Relaxed structures: MgTe

In MgTe, one Mg atom in 36 was replaced by Pd or W. All runs used one cell of 72 atoms, in which the atoms and the lattice relaxed.

Pd substituting for Mg in MgTe (P63mc), 1 in 36, spin-polarized, relaxed in r2SCAN (our DFT code):
{"group": "P3m1", "cell": {"a": 13.725, "c": 14.865}, "sites": [["Mg", "1a", 0, 0, 0.4987], ["Mg", "1b", "1/3", "2/3", 0.4989], ["Mg", "1b", "1/3", "2/3", 0.9983], ["Mg", "1c", "2/3", "1/3", 0.4988], ["Mg", "1c", "2/3", "1/3", 0.9983], ["Mg", "3d", 0.1105, 0.2209, 0.7517], ["Mg", "3d", 0.1105, 0.2211, 0.2441], ["Mg", "3d", 0.1108, 0.5554, 0.7482], ["Mg", "3d", 0.1115, 0.5557, 0.2492], ["Mg", "3d", 0.444, 0.222, 0.7479], ["Mg", "3d", 0.4447, 0.2224, 0.2491], ["Mg", "6e", 0.0006, 0.3325, 0.4982], ["Mg", "6e", 0.3333, 0.0008, 0.9988], ["Pd", "1a", 0, 0, 0.9934], ["Te", "1a", 0, 0, 0.1744], ["Te", "1a", 0, 0, 0.687], ["Te", "1b", "1/3", "2/3", 0.1869], ["Te", "1b", "1/3", "2/3", 0.6871], ["Te", "1c", "2/3", "1/3", 0.1869], ["Te", "1c", "2/3", "1/3", 0.6869], ["Te", "3d", 0.1092, 0.2185, 0.941], ["Te", "3d", 0.1104, 0.2207, 0.4335], ["Te", "3d", 0.1109, 0.5555, 0.4376], ["Te", "3d", 0.111, 0.5555, 0.9367], ["Te", "3d", 0.4443, 0.2221, 0.4374], ["Te", "3d", 0.4446, 0.2223, 0.9363], ["Te", "6e", 0.0008, 0.3327, 0.687], ["Te", "6e", 0.3343, 0.0005, 0.187]]}

Pd substituting for Mg in MgTe (P63mc), 1 in 36, spin-polarized, relaxed in PBEsol (our DFT code):
{"group": "P3m1", "cell": {"a": 13.677, "c": 14.765}, "sites": [["Mg", "1a", 0, 0, 0.4986], ["Mg", "1b", "1/3", "2/3", 0.4986], ["Mg", "1b", "1/3", "2/3", 0.9981], ["Mg", "1c", "2/3", "1/3", 0.4986], ["Mg", "1c", "2/3", "1/3", 0.9981], ["Mg", "3d", 0.1102, 0.2204, 0.7528], ["Mg", "3d", 0.1103, 0.2206, 0.243], ["Mg", "3d", 0.1108, 0.5554, 0.7478], ["Mg", "3d", 0.1115, 0.5558, 0.2492], ["Mg", "3d", 0.4439, 0.2219, 0.7474], ["Mg", "3d", 0.4446, 0.2223, 0.249], ["Mg", "6e", 0.0008, 0.3322, 0.498], ["Mg", "6e", 0.333, 0.0006, 0.9984], ["Pd", "1a", 0, 0, 0.993], ["Te", "1a", 0, 0, 0.1724], ["Te", "1a", 0, 0, 0.6872], ["Te", "1b", "1/3", "2/3", 0.1871], ["Te", "1b", "1/3", "2/3", 0.6873], ["Te", "1c", "2/3", "1/3", 0.1872], ["Te", "1c", "2/3", "1/3", 0.6871], ["Te", "3d", 0.1078, 0.2157, 0.9427], ["Te", "3d", 0.1102, 0.2204, 0.4329], ["Te", "3d", 0.1107, 0.5554, 0.4381], ["Te", "3d", 0.111, 0.5555, 0.9368], ["Te", "3d", 0.4441, 0.2221, 0.4379], ["Te", "3d", 0.4446, 0.2223, 0.9362], ["Te", "6e", 0.0011, 0.3324, 0.6874], ["Te", "6e", 0.3344, 0.0005, 0.1871]]}

Pd substituting for Mg in MgTe (P63mc), 1 in 36, spin-polarized, relaxed in HSE06 (VASP):
{"group": "P3m1", "cell": {"a": 13.721, "c": 14.827}, "sites": [["Mg", "1a", 0, 0, 0.4987], ["Mg", "1b", "1/3", "2/3", 0.4988], ["Mg", "1b", "1/3", "2/3", 0.9982], ["Mg", "1c", "2/3", "1/3", 0.4988], ["Mg", "1c", "2/3", "1/3", 0.9982], ["Mg", "3d", 0.1105, 0.2209, 0.2435], ["Mg", "3d", 0.1105, 0.221, 0.7518], ["Mg", "3d", 0.1108, 0.5554, 0.748], ["Mg", "3d", 0.1116, 0.5558, 0.2493], ["Mg", "3d", 0.4439, 0.222, 0.7477], ["Mg", "3d", 0.4448, 0.2224, 0.2491], ["Mg", "6e", 0.0006, 0.3323, 0.498], ["Mg", "6e", 0.3338, 0.0008, 0.9989], ["Pd", "1a", 0, 0, 0.9914], ["Te", "1a", 0, 0, 0.1734], ["Te", "1a", 0, 0, 0.6873], ["Te", "1b", "1/3", "2/3", 0.187], ["Te", "1b", "1/3", "2/3", 0.6873], ["Te", "1c", "2/3", "1/3", 0.187], ["Te", "1c", "2/3", "1/3", 0.6872], ["Te", "3d", 0.1095, 0.219, 0.9415], ["Te", "3d", 0.1103, 0.2206, 0.4333], ["Te", "3d", 0.1109, 0.5555, 0.4378], ["Te", "3d", 0.111, 0.5555, 0.9368], ["Te", "3d", 0.4443, 0.2221, 0.4377], ["Te", "3d", 0.4446, 0.2223, 0.9364], ["Te", "6e", 0.0008, 0.3327, 0.6871], ["Te", "6e", 0.3344, 0.0005, 0.1873]]}

W substituting for Mg in MgTe (P63mc), 1 in 36, spin-polarized, relaxed in r2SCAN (our DFT code):
{"group": "P3m1", "cell": {"a": 13.706, "c": 14.947}, "sites": [["Mg", "1a", 0, 0, 0.4967], ["Mg", "1b", "1/3", "2/3", 0.4983], ["Mg", "1b", "1/3", "2/3", 0.9984], ["Mg", "1c", "2/3", "1/3", 0.4983], ["Mg", "1c", "2/3", "1/3", 0.9987], ["Mg", "3d", 0.1104, 0.2209, 0.7471], ["Mg", "3d", 0.111, 0.5555, 0.248], ["Mg", "3d", 0.1114, 0.5557, 0.749], ["Mg", "3d", 0.1125, 0.2251, 0.2499], ["Mg", "3d", 0.4442, 0.2221, 0.2484], ["Mg", "3d", 0.4446, 0.2223, 0.7486], ["Mg", "6e", 0.0001, 0.3314, 0.998], ["Mg", "6e", 0.3339, 0.0002, 0.499], ["Te", "1a", 0, 0, 0.1927], ["Te", "1a", 0, 0, 0.6838], ["Te", "1b", "1/3", "2/3", 0.1861], ["Te", "1b", "1/3", "2/3", 0.686], ["Te", "1c", "2/3", "1/3", 0.1864], ["Te", "1c", "2/3", "1/3", 0.686], ["Te", "3d", 0.1072, 0.2144, 0.9354], ["Te", "3d", 0.1107, 0.5554, 0.9367], ["Te", "3d", 0.1111, 0.5555, 0.4358], ["Te", "3d", 0.1117, 0.2233, 0.4371], ["Te", "3d", 0.4443, 0.2222, 0.4361], ["Te", "3d", 0.4444, 0.2222, 0.9362], ["Te", "6e", 0, 0.3336, 0.6866], ["Te", "6e", 0.3333, 0, 0.1856], ["W", "1a", 0, 0, 0.0086]]}

W substituting for Mg in MgTe (P63mc), 1 in 36, spin-polarized, relaxed in PBEsol (our DFT code):
{"group": "P3m1", "cell": {"a": 13.653, "c": 14.857}, "sites": [["Mg", "1a", 0, 0, 0.4961], ["Mg", "1b", "1/3", "2/3", 0.4978], ["Mg", "1b", "1/3", "2/3", 0.9981], ["Mg", "1c", "2/3", "1/3", 0.4979], ["Mg", "1c", "2/3", "1/3", 0.9988], ["Mg", "3d", 0.1103, 0.2207, 0.7471], ["Mg", "3d", 0.1109, 0.5554, 0.2476], ["Mg", "3d", 0.1116, 0.5558, 0.749], ["Mg", "3d", 0.1129, 0.2258, 0.2497], ["Mg", "3d", 0.444, 0.222, 0.2482], ["Mg", "3d", 0.4447, 0.2224, 0.7485], ["Mg", "6e", 0.0004, 0.3308, 0.9974], ["Mg", "6e", 0.334, 0.0001, 0.499], ["Te", "1a", 0, 0, 0.1929], ["Te", "1a", 0, 0, 0.6835], ["Te", "1b", "1/3", "2/3", 0.1862], ["Te", "1b", "1/3", "2/3", 0.6859], ["Te", "1c", "2/3", "1/3", 0.1867], ["Te", "1c", "2/3", "1/3", 0.6859], ["Te", "3d", 0.1051, 0.2103, 0.9362], ["Te", "3d", 0.1106, 0.5553, 0.937], ["Te", "3d", 0.111, 0.5555, 0.4357], ["Te", "3d", 0.1117, 0.2235, 0.4372], ["Te", "3d", 0.4442, 0.2221, 0.4362], ["Te", "3d", 0.4443, 0.2222, 0.9363], ["Te", "6e", 0.0001, 0.3336, 0.687], ["Te", "6e", 0.3333, 0.0001, 0.1853], ["W", "1a", 0, 0, 0.011]]}
